Relaxed structures: In3Al2NP4

One point defect at a time was put into In3Al2NP4: Al vacancy (next to 1 N); H interstitial; Li interstitial. The perfect cell has 30 atoms. Its lattice was held, and the atoms relaxed.

In3Al2NP4 (Cm), relaxed in r2SCAN:
{"group": "Cm", "cell": {"a": 12.985, "b": 3.928, "c": 9.494, "beta": 119.31}, "sites": [["Al", "2a", 0.2979, 0.5, 0.1688], ["Al", "2a", 0.4022, 0, 0.5864], ["In", "2a", 0.1047, 0.5, 0.4076], ["In", "2a", 0.2171, 0, 0.844], ["In", "2a", 0.4753, 0.5, 0.9911], ["N", "2a", 0.2994, 0.5, 0.9724], ["P", "2a", 0.1037, 0.5, 0.1412], ["P", "2a", 0.219, 0, 0.5774], ["P", "2a", 0.3865, 0, 0.3264], ["P", "2a", 0.4942, 0.5, 0.7348]]}

In3Al2NP4 (Cm), relaxed in PBEsol:
{"group": "Cm", "cell": {"a": 12.936, "b": 3.916, "c": 9.469, "beta": 119.36}, "sites": [["Al", "2a", 0.2978, 0.5, 0.1683], ["Al", "2a", 0.4025, 0, 0.5864], ["In", "2a", 0.1048, 0.5, 0.4079], ["In", "2a", 0.2172, 0, 0.8442], ["In", "2a", 0.4752, 0.5, 0.9912], ["N", "2a", 0.2992, 0.5, 0.9711], ["P", "2a", 0.1036, 0.5, 0.1414], ["P", "2a", 0.2188, 0, 0.5778], ["P", "2a", 0.3864, 0, 0.326], ["P", "2a", 0.4945, 0.5, 0.7357]]}

A neutral Al vacancy (next to 1 N) in In3Al2NP4 (Cm), 30-atom cell, relaxed in r2SCAN:
29
Lattice="-6.4925 -5.8918 -0.0289 -6.4925 5.8918 -0.0289 4.6846 0 -8.2577" pbc="T T T"
In -2.196 -5.477 -8.287
In -2.196 -2.379 -8.287
In -2.078 1.964 -8.267
P -1.247 -0.205 -7.151
P -1.247 4.133 -7.151
P -5.351 1.964 -6.988
Al -5.362 -1.909 -6.93
Al 1.131 -0.055 -6.901
P -4.961 -3.928 -5.649
P -4.86 0.115 -5.619
P -4.86 3.813 -5.619
In -2.399 -3.928 -5.236
In -2.393 0 -4.906
In -2.393 3.928 -4.906
P -1.778 -2.057 -3.582
P -8.271 0.093 -3.611
Al -5.845 -3.928 -3.451
P -1.706 1.964 -3.506
Al -5.935 0.018 -3.435
Al -5.935 3.91 -3.435
P -5.402 -1.978 -2.183
P 1.09 0.014 -2.155
P -5.423 1.964 -2.194
In -2.984 -1.898 -1.314
In -9.477 -0.066 -1.343
In -3.033 1.964 -1.311
N -9.075 -1.979 -0.266
N -2.582 0.015 -0.238
N -9 1.964 -0.095

A neutral Al vacancy (next to 1 N) in In3Al2NP4 (Cm), 30-atom cell, relaxed in PBEsol:
29
Lattice="-6.4678 -5.8741 -0.0241 -6.4678 5.8741 -0.0241 4.6728 0 -8.2353" pbc="T T T"
In -2.176 -5.465 -8.25
In -2.176 -2.368 -8.25
In -2.072 1.958 -8.238
P -1.239 -0.203 -7.125
P -1.239 4.119 -7.125
P -5.348 1.958 -6.963
Al -5.332 -1.9 -6.906
Al 1.136 -0.058 -6.882
P -4.934 -3.916 -5.632
P -4.838 0.125 -5.604
P -4.838 3.792 -5.604
In -2.381 -3.916 -5.25
In -2.38 0.005 -4.882
In -2.38 3.911 -4.882
P -1.782 -2.062 -3.58
P -8.25 0.104 -3.604
P -1.69 1.958 -3.481
Al -5.805 -3.916 -3.428
Al -5.913 0.015 -3.426
Al -5.913 3.901 -3.426
P -5.382 -1.968 -2.156
P -5.407 1.958 -2.179
P 1.086 0.01 -2.132
In -2.965 -1.902 -1.304
In -9.433 -0.056 -1.328
In -3.025 1.958 -1.3
N -9.029 -1.975 -0.268
N -2.561 0.017 -0.244
N -8.975 1.958 -0.097

A neutral H interstitial in In3Al2NP4 (Cm), 30-atom cell, spin-polarized, relaxed in r2SCAN:
31
Lattice="-6.4925 -5.8918 -0.0289 -6.4925 5.8918 -0.0289 4.6846 0 -8.2577" pbc="T T T"
P -1.069 -3.939 -7.111
P -1.118 -0.013 -7.133
P -1.097 3.903 -7.058
Al -5.194 1.983 -6.884
Al -5.224 -2.074 -6.809
Al 1.269 -0.037 -6.826
P -4.779 -0.027 -5.629
P -4.809 -3.995 -5.515
P -4.827 3.914 -5.546
In -2.336 -3.891 -4.942
In -2.335 -0.001 -4.931
In -2.389 3.947 -4.884
P -8.168 0.044 -3.574
P -1.657 -1.948 -3.498
Al -5.837 0.015 -3.49
P -1.708 1.967 -3.507
Al -5.874 -3.931 -3.423
Al -5.813 3.935 -3.411
P -5.333 -1.945 -2.251
P 1.131 0.026 -2.18
P -5.327 1.946 -2.215
In -9.466 0.435 -1.411
In -2.951 -1.881 -1.314
In -2.958 1.708 -1.317
H -9.19 -1.734 -0.78
N -2.441 -0.067 -0.17
N -8.936 2.199 -0.231
N -8.891 -2.45 -0.104
In -6.715 -2.008 -0.112
In -6.751 1.982 -0.091
In -0.231 -0.029 -0.022

A neutral H interstitial in In3Al2NP4 (Cm), 30-atom cell, spin-polarized, relaxed in PBEsol:
31
Lattice="-6.4678 -5.8741 -0.0241 -6.4678 5.8741 -0.0241 4.6728 0 -8.2353" pbc="T T T"
P -1.065 -3.922 -7.081
P -1.107 -0.016 -7.104
P -1.091 3.892 -7.023
Al -5.171 1.974 -6.854
Al -5.199 -2.049 -6.803
Al 1.27 -0.032 -6.804
P -4.757 -0.026 -5.607
P -4.778 -3.971 -5.507
P -4.805 3.902 -5.527
In -2.321 -3.89 -4.911
In -2.321 -0.012 -4.91
In -2.381 3.924 -4.857
P -1.65 -1.949 -3.475
P -8.141 0.027 -3.532
Al -5.806 0.01 -3.471
P -1.699 1.949 -3.49
Al -5.84 -3.92 -3.416
Al -5.783 3.914 -3.395
P -5.304 -1.945 -2.235
P 1.124 0.019 -2.166
P -5.304 1.934 -2.196
In -9.444 0.453 -1.398
In -2.937 -1.873 -1.297
In -2.944 1.7 -1.307
H -9.172 -1.713 -0.845
N -2.424 -0.065 -0.17
N -8.895 2.183 -0.226
N -8.864 -2.407 -0.135
In -6.693 -1.995 -0.113
In -6.719 1.974 -0.08
In -0.23 -0.028 -0.012

A neutral Li interstitial in In3Al2NP4 (Cm), 30-atom cell, relaxed in r2SCAN:
31
Lattice="-6.4925 -5.8918 -0.0289 -6.4925 5.8918 -0.0289 4.6846 0 -8.2577" pbc="T T T"
P -1.085 -3.946 -7.15
P -1.085 0.018 -7.15
P -1.122 3.928 -7.104
Al -5.254 -1.964 -6.937
Al 1.284 -0.006 -6.886
Al -5.209 1.97 -6.915
P -4.802 -3.925 -5.575
P -4.802 -0.003 -5.575
P -4.816 3.928 -5.603
In -2.276 -4.015 -4.958
In -2.276 0.087 -4.958
In -2.368 3.928 -4.921
Li -4.083 -1.964 -4.278
P -1.716 -1.964 -3.541
P -8.185 -0.028 -3.51
P -1.693 1.992 -3.481
Al -5.849 3.928 -3.48
Al -5.865 -3.965 -3.421
Al -5.865 0.038 -3.421
P -5.326 -1.964 -2.212
P 1.175 -0.026 -2.217
P -5.318 1.99 -2.246
In -9.443 0.001 -1.282
In -2.951 1.963 -1.253
In -2.922 -1.964 -1.236
N -8.968 -1.964 -0.268
N -8.957 1.95 -0.268
N -2.464 0.014 -0.239
In -6.792 -1.964 -0.073
In -0.275 -0.016 -0.11
In -6.768 1.98 -0.139

A neutral Li interstitial in In3Al2NP4 (Cm), 30-atom cell, relaxed in PBEsol:
31
Lattice="-6.4678 -5.8741 -0.0241 -6.4678 5.8741 -0.0241 4.6728 0 -8.2353" pbc="T T T"
P -1.079 -3.937 -7.125
P -1.079 0.021 -7.125
P -1.118 3.916 -7.078
Al -5.228 -1.958 -6.914
Al 1.286 -0.006 -6.871
Al -5.182 1.965 -6.895
P -4.781 -3.915 -5.56
P -4.781 -0.001 -5.56
P -4.793 3.916 -5.588
In -2.265 -4.002 -4.936
In -2.265 0.086 -4.936
In -2.357 3.916 -4.9
Li -4.065 -1.958 -4.264
P -1.709 -1.958 -3.52
P -8.158 -0.03 -3.485
P -1.69 1.988 -3.461
Al -5.82 3.916 -3.467
Al -5.837 -3.954 -3.407
Al -5.837 0.038 -3.407
P -5.307 -1.958 -2.192
P 1.176 -0.027 -2.204
P -5.291 1.985 -2.228
In -9.406 0.001 -1.266
In -2.914 -1.958 -1.232
In -2.938 1.957 -1.242
N -8.929 -1.958 -0.272
N -2.451 0.012 -0.252
N -8.919 1.946 -0.276
In -6.766 -1.958 -0.063
In -0.274 -0.017 -0.111
In -6.742 1.975 -0.135
